Relaxed structures: C5H6N2O4

Hydrostatic pressure was applied to C5H6N2O4. The atoms and the lattice relaxed at each pressure.

C5H6N2O4 (P-1), at 1.5 GPa, relaxed in HSE06+D3 (VASP):
{"group": "P-1", "cell": {"a": 3.491, "b": 9.639, "c": 9.907, "alpha": 115.96, "beta": 93.73, "gamma": 95.22}, "sites": [["C", "2i", 0.0032, 0.757, 0.6693], ["C", "2i", 0.1154, 0.0081, 0.826], ["C", "2i", 0.1714, 0.8626, 0.8132], ["C", "2i", 0.2961, 0.6758, 0.2416], ["C", "2i", 0.4403, 0.5292, 0.2402], ["H", "2i", 0.0165, 0.3675, 0.3881], ["H", "2i", 0.1646, 0.4113, 0.0398], ["H", "2i", 0.1931, 0.9298, 0.3309], ["H", "2i", 0.1961, 0.1237, 0.9162], ["H", "2i", 0.3032, 0.2006, 0.5023], ["H", "2i", 0.3168, 0.834, 0.8947], ["N", "2i", 0.0748, 0.0118, 0.3035], ["N", "2i", 0.1428, 0.1631, 0.3973], ["O", "2i", 0.0814, 0.6614, 0.1302], ["O", "2i", 0.3307, 0.3989, 0.1178], ["O", "2i", 0.3551, 0.4645, 0.653], ["O", "2i", 0.4069, 0.8007, 0.3589]]}

C5H6N2O4 (P-1), at 1.5 GPa, relaxed in rVV10 (our DFT code):
{"group": "P-1", "cell": {"a": 3.441, "b": 9.67, "c": 9.975, "alpha": 116.44, "beta": 92.72, "gamma": 95.93}, "sites": [["C", "2i", 0.0107, 0.7547, 0.6723], ["C", "2i", 0.1228, 0.0091, 0.8293], ["C", "2i", 0.1763, 0.8629, 0.8167], ["C", "2i", 0.2979, 0.6781, 0.244], ["C", "2i", 0.4396, 0.5301, 0.242], ["H", "2i", 0.0088, 0.3708, 0.3848], ["H", "2i", 0.1642, 0.4122, 0.0404], ["H", "2i", 0.1848, 0.9314, 0.3304], ["H", "2i", 0.2019, 0.1262, 0.9197], ["H", "2i", 0.2938, 0.2051, 0.5015], ["H", "2i", 0.319, 0.8356, 0.8991], ["N", "2i", 0.0645, 0.0122, 0.3016], ["N", "2i", 0.1331, 0.1664, 0.3961], ["O", "2i", 0.0819, 0.6642, 0.1325], ["O", "2i", 0.329, 0.3974, 0.1175], ["O", "2i", 0.3574, 0.4642, 0.6511], ["O", "2i", 0.4101, 0.8046, 0.3628]]}

C5H6N2O4 (P-1), at 1.5 GPa, relaxed in r2SCAN+D3(BJ) (our DFT code):
{"group": "P-1", "cell": {"a": 3.414, "b": 9.629, "c": 9.976, "alpha": 116.89, "beta": 92.71, "gamma": 95.9}, "sites": [["C", "2i", 0.0003, 0.2448, 0.3284], ["C", "2i", 0.1202, 0.0103, 0.828], ["C", "2i", 0.1691, 0.8638, 0.8156], ["C", "2i", 0.2955, 0.6787, 0.2445], ["C", "2i", 0.4394, 0.5308, 0.2413], ["H", "2i", 0.0254, 0.3707, 0.3857], ["H", "2i", 0.1646, 0.4145, 0.0418], ["H", "2i", 0.1852, 0.9308, 0.3307], ["H", "2i", 0.2033, 0.1279, 0.9179], ["H", "2i", 0.2997, 0.2045, 0.5009], ["H", "2i", 0.3116, 0.8369, 0.8975], ["N", "2i", 0.0676, 0.0118, 0.3021], ["N", "2i", 0.1407, 0.1658, 0.3958], ["O", "2i", 0.0795, 0.6635, 0.1337], ["O", "2i", 0.328, 0.3988, 0.1172], ["O", "2i", 0.3564, 0.4632, 0.6529], ["O", "2i", 0.4075, 0.805, 0.363]]}

C5H6N2O4 (P-1), at 1.5 GPa, relaxed in r2SCAN+D3(BJ)-ATM (our DFT code):
{"group": "P-1", "cell": {"a": 3.419, "b": 9.648, "c": 10.027, "alpha": 117.1, "beta": 92.87, "gamma": 95.75}, "sites": [["C", "2i", 0.0025, 0.2447, 0.3291], ["C", "2i", 0.1178, 0.0104, 0.8272], ["C", "2i", 0.1667, 0.864, 0.8146], ["C", "2i", 0.2946, 0.6782, 0.2446], ["C", "2i", 0.4385, 0.5302, 0.2408], ["H", "2i", 0.0277, 0.3706, 0.3865], ["H", "2i", 0.164, 0.4144, 0.0416], ["H", "2i", 0.1864, 0.9308, 0.331], ["H", "2i", 0.2009, 0.128, 0.917], ["H", "2i", 0.3011, 0.2046, 0.5012], ["H", "2i", 0.3091, 0.8373, 0.8963], ["N", "2i", 0.0696, 0.0118, 0.3026], ["N", "2i", 0.1427, 0.1658, 0.3963], ["O", "2i", 0.0782, 0.663, 0.1342], ["O", "2i", 0.3269, 0.3984, 0.1166], ["O", "2i", 0.3571, 0.464, 0.6541], ["O", "2i", 0.4067, 0.8045, 0.363]]}

C5H6N2O4 (P-1), at 3 GPa, relaxed in HSE06+D3 (VASP):
{"group": "P-1", "cell": {"a": 3.393, "b": 9.539, "c": 9.762, "alpha": 116.04, "beta": 92.48, "gamma": 96.01}, "sites": [["C", "2i", 0.0109, 0.7556, 0.6715], ["C", "2i", 0.1247, 0.0097, 0.8292], ["C", "2i", 0.1787, 0.863, 0.817], ["C", "2i", 0.2984, 0.6771, 0.2422], ["C", "2i", 0.4395, 0.5291, 0.2412], ["H", "2i", 0.0086, 0.3702, 0.3864], ["H", "2i", 0.1626, 0.4089, 0.0384], ["H", "2i", 0.1852, 0.9299, 0.3306], ["H", "2i", 0.2059, 0.1268, 0.9201], ["H", "2i", 0.2954, 0.2026, 0.5021], ["H", "2i", 0.323, 0.8348, 0.8997], ["N", "2i", 0.0642, 0.0113, 0.3021], ["N", "2i", 0.1332, 0.1644, 0.3963], ["O", "2i", 0.0838, 0.6628, 0.1295], ["O", "2i", 0.3298, 0.3973, 0.1178], ["O", "2i", 0.3565, 0.4637, 0.6502], ["O", "2i", 0.41, 0.8032, 0.3609]]}

C5H6N2O4 (P-1), at 3 GPa, relaxed in rVV10 (our DFT code):
{"group": "P-1", "cell": {"a": 3.356, "b": 9.579, "c": 9.835, "alpha": 116.58, "beta": 91.52, "gamma": 96.68}, "sites": [["C", "2i", 0.0154, 0.7539, 0.6745], ["C", "2i", 0.1325, 0.0114, 0.8323], ["C", "2i", 0.1813, 0.8639, 0.8204], ["C", "2i", 0.301, 0.6791, 0.2445], ["C", "2i", 0.4392, 0.5299, 0.2428], ["H", "2i", 0.0062, 0.3729, 0.383], ["H", "2i", 0.163, 0.4099, 0.0389], ["H", "2i", 0.1752, 0.9307, 0.3302], ["H", "2i", 0.2138, 0.1299, 0.9233], ["H", "2i", 0.2875, 0.2062, 0.5012], ["H", "2i", 0.3217, 0.8368, 0.904], ["N", "2i", 0.0528, 0.0111, 0.3005], ["N", "2i", 0.1245, 0.167, 0.3952], ["O", "2i", 0.0862, 0.6653, 0.1316], ["O", "2i", 0.3287, 0.3956, 0.1172], ["O", "2i", 0.3588, 0.4637, 0.6484], ["O", "2i", 0.413, 0.8069, 0.3649]]}

C5H6N2O4 (P-1), at 3 GPa, relaxed in r2SCAN+D3(BJ) (our DFT code):
{"group": "P-1", "cell": {"a": 3.327, "b": 9.542, "c": 9.815, "alpha": 117.0, "beta": 91.45, "gamma": 96.47}, "sites": [["C", "2i", 0.0074, 0.7541, 0.6739], ["C", "2i", 0.1294, 0.012, 0.8311], ["C", "2i", 0.1758, 0.8646, 0.8195], ["C", "2i", 0.2981, 0.6798, 0.245], ["C", "2i", 0.4376, 0.5306, 0.2426], ["H", "2i", 0.0174, 0.3729, 0.3839], ["H", "2i", 0.1625, 0.412, 0.0404], ["H", "2i", 0.1772, 0.9309, 0.3308], ["H", "2i", 0.2131, 0.131, 0.9216], ["H", "2i", 0.2918, 0.2063, 0.5009], ["H", "2i", 0.317, 0.838, 0.9028], ["N", "2i", 0.0565, 0.0112, 0.3012], ["N", "2i", 0.1307, 0.1668, 0.3951], ["O", "2i", 0.0827, 0.6646, 0.1327], ["O", "2i", 0.3261, 0.397, 0.1175], ["O", "2i", 0.3597, 0.4626, 0.6496], ["O", "2i", 0.4109, 0.8073, 0.3647]]}

C5H6N2O4 (P-1), at 3 GPa, relaxed in r2SCAN+D3(BJ)-ATM (our DFT code):
{"group": "P-1", "cell": {"a": 3.331, "b": 9.562, "c": 9.857, "alpha": 117.23, "beta": 91.58, "gamma": 96.26}, "sites": [["C", "2i", 0.0034, 0.7543, 0.6736], ["C", "2i", 0.1293, 0.0122, 0.8302], ["C", "2i", 0.1735, 0.8648, 0.8188], ["C", "2i", 0.2967, 0.6793, 0.2452], ["C", "2i", 0.437, 0.5301, 0.2421], ["H", "2i", 0.0239, 0.3728, 0.3838], ["H", "2i", 0.1623, 0.4119, 0.0403], ["H", "2i", 0.176, 0.9307, 0.3312], ["H", "2i", 0.215, 0.1312, 0.9204], ["H", "2i", 0.2942, 0.2063, 0.5008], ["H", "2i", 0.3144, 0.8385, 0.902], ["N", "2i", 0.0566, 0.0112, 0.3017], ["N", "2i", 0.1333, 0.1668, 0.3953], ["O", "2i", 0.0812, 0.6642, 0.1332], ["O", "2i", 0.3255, 0.3967, 0.117], ["O", "2i", 0.3602, 0.4633, 0.6506], ["O", "2i", 0.409, 0.8068, 0.3649]]}

C5H6N2O4 (P-1), at 6 GPa, relaxed in HSE06+D3 (VASP):
{"group": "P-1", "cell": {"a": 3.262, "b": 9.413, "c": 9.573, "alpha": 116.48, "beta": 90.77, "gamma": 96.68}, "sites": [["C", "2i", 0.0157, 0.7531, 0.6745], ["C", "2i", 0.138, 0.0119, 0.8333], ["C", "2i", 0.185, 0.8633, 0.8222], ["C", "2i", 0.2996, 0.6789, 0.2434], ["C", "2i", 0.4372, 0.5291, 0.2427], ["H", "2i", 0.0067, 0.3747, 0.384], ["H", "2i", 0.1603, 0.4055, 0.036], ["H", "2i", 0.1722, 0.93, 0.3308], ["H", "2i", 0.2228, 0.1313, 0.9249], ["H", "2i", 0.2888, 0.2056, 0.5017], ["H", "2i", 0.3264, 0.8353, 0.9067], ["N", "2i", 0.0492, 0.0109, 0.3006], ["N", "2i", 0.1234, 0.1665, 0.3951], ["O", "2i", 0.0842, 0.6646, 0.1289], ["O", "2i", 0.3288, 0.3948, 0.1175], ["O", "2i", 0.36, 0.4623, 0.646], ["O", "2i", 0.4122, 0.807, 0.3641]]}

C5H6N2O4 (P-1), at 6 GPa, relaxed in rVV10 (our DFT code):
{"group": "P-1", "cell": {"a": 3.244, "b": 9.455, "c": 9.644, "alpha": 63.09, "beta": 89.89, "gamma": 82.7}, "sites": [["C", "2i", 0.0208, 0.2486, 0.6764], ["C", "2i", 0.1452, 0.9871, 0.8357], ["C", "2i", 0.1875, 0.1365, 0.8244], ["C", "2i", 0.3045, 0.3191, 0.2452], ["C", "2i", 0.4376, 0.47, 0.2441], ["H", "2i", 0.0031, 0.6228, 0.3821], ["H", "2i", 0.1615, 0.5931, 0.0367], ["H", "2i", 0.1631, 0.0693, 0.3305], ["H", "2i", 0.23, 0.8666, 0.9274], ["H", "2i", 0.2805, 0.7912, 0.5014], ["H", "2i", 0.3252, 0.1637, 0.9094], ["N", "2i", 0.038, 0.9894, 0.2995], ["N", "2i", 0.1141, 0.8312, 0.3948], ["O", "2i", 0.0909, 0.3328, 0.1302], ["O", "2i", 0.3283, 0.6065, 0.117], ["O", "2i", 0.3632, 0.5377, 0.6444], ["O", "2i", 0.4162, 0.1893, 0.3674]]}

C5H6N2O4 (P-1), at 6 GPa, relaxed in r2SCAN+D3(BJ)-ATM (our DFT code):
{"group": "P-1", "cell": {"a": 3.214, "b": 9.441, "c": 9.661, "alpha": 62.37, "beta": 89.95, "gamma": 83.3}, "sites": [["C", "2i", 0.008, 0.2481, 0.6763], ["C", "2i", 0.145, 0.986, 0.8334], ["C", "2i", 0.1806, 0.1351, 0.8233], ["C", "2i", 0.2996, 0.319, 0.2458], ["C", "2i", 0.4357, 0.4701, 0.2433], ["H", "2i", 0.0241, 0.623, 0.3817], ["H", "2i", 0.1605, 0.5918, 0.0379], ["H", "2i", 0.1611, 0.0692, 0.3319], ["H", "2i", 0.2356, 0.865, 0.924], ["H", "2i", 0.2874, 0.7909, 0.5008], ["H", "2i", 0.3183, 0.1613, 0.9083], ["N", "2i", 0.0393, 0.9891, 0.301], ["N", "2i", 0.1226, 0.8313, 0.3946], ["O", "2i", 0.0842, 0.3342, 0.1319], ["O", "2i", 0.3247, 0.606, 0.1167], ["O", "2i", 0.363, 0.5378, 0.6467], ["O", "2i", 0.4117, 0.1896, 0.3675]]}
